Relaxed structures: In8P7Sb

In In8P7Sb, every In atom was replaced by Al or Ga. Each began in the structure of In8P7Sb, and the atoms and the lattice relaxed within its symmetry.

Ga8P7Sb (Cm), held on the lattice of In8P7Sb, relaxed in PBE (VASP):
{"group": "Cm", "cell": {"a": 28.025, "b": 4.271, "c": 7.403, "beta": 95.05}, "sites": [["Ga", "2a", 0.0003, 0.5, 0.5012], ["Ga", "2a", 0.0027, 0, 0.9993], ["Ga", "2a", 0.123, 0, 0.3767], ["Ga", "2a", 0.1238, 0.5, 0.8725], ["Ga", "2a", 0.2426, 0.5, 0.2472], ["Ga", "2a", 0.2485, 0, 0.7521], ["Ga", "2a", 0.3788, 0.5, 0.6441], ["Ga", "2a", 0.3807, 0, 0.1047], ["P", "2a", 0.0922, 0.5, 0.5312], ["P", "2a", 0.0942, 0, 0.0312], ["P", "2a", 0.2145, 0, 0.4073], ["P", "2a", 0.2162, 0.5, 0.9045], ["P", "2a", 0.3458, 0, 0.7836], ["P", "2a", 0.4705, 0.5, 0.6613], ["P", "2a", 0.4718, 0, 0.1523], ["Sb", "2a", 0.3442, 0.5, 0.2808]]}
